Computed properties of SnSi13 (R3)

SnSi13 was built from GeSi13 (R3; itself made from Si by substitution) by replacing Ge by Sn.

How was it computed?
Structure relaxed by r2SCAN in our DFT code. Also run on that structure: the hybrid HSE03 (VASP). Relaxed separately: PBEsol (our DFT code).

Computing times, on virtual CPUs of a shared Intel Xeon (Granite Rapids) server
Method | k-points | One run
r2SCAN (our DFT code) | 4×4×4 | 79 s on 1 CPU
r2SCAN (VASP) | 4×4×4 | not given
PBEsol (our DFT code) | 4×4×4 | 70 s on 1 CPU
SCAN (VASP) | 4×4×4 | not given
HSE03 (VASP) | 2×2×2 | not given
One run is the wall time to compute the 14-atom cell from scratch, at fixed geometry with those k-points, plus any analysis of its bands, orbitals and charges, which differs between methods.

Where are the atoms?
The crystal is trigonal (R3). Its primitive cell in POSCAR format:
SnSi13
1.0
5.1617 2.9801 3.1868
-5.1617 2.9801 3.1868
0 -5.9602 3.1868
Si Sn
13 1
Direct
0.2318 0.2318 0.2318
0.9603 0.6756 0.107
0.2076 0.9249 0.3533
0.6756 0.107 0.9603
0.9249 0.3533 0.2076
0.3898 0.5387 0.8471
0.6458 0.7922 0.0755
0.107 0.9603 0.6756
0.3533 0.2076 0.9249
0.8471 0.3898 0.5387
0.0755 0.6458 0.7922
0.5387 0.8471 0.3898
0.7922 0.0755 0.6458
0.5004 0.5004 0.5004

What does the calculation predict?
Property | r2SCAN | HSE03 | PBEsol
Band gap (eV) | 0.77 | 1.00 | 0.47
Formation energy (eV/atom) | 0.035 | n/a | 0.030
Volume per atom (Å³) | 21.01 | n/a | 20.86
Mean static permittivity | n/a | n/a | 14.1
Bulk modulus (GPa) | 91 | n/a | 88

In r2SCAN the gap is indirect; the valence edge is mainly Si p; the conduction edge is mainly Si p and Si s. The tight-binding model GFN1-xTB disagrees on the volume per atom, giving 22.49 Å³.

What is known of its stability?
At 0 K, PBEsol finds no imaginary vibration at the zone centre. In r2SCAN it is unstable against its elements.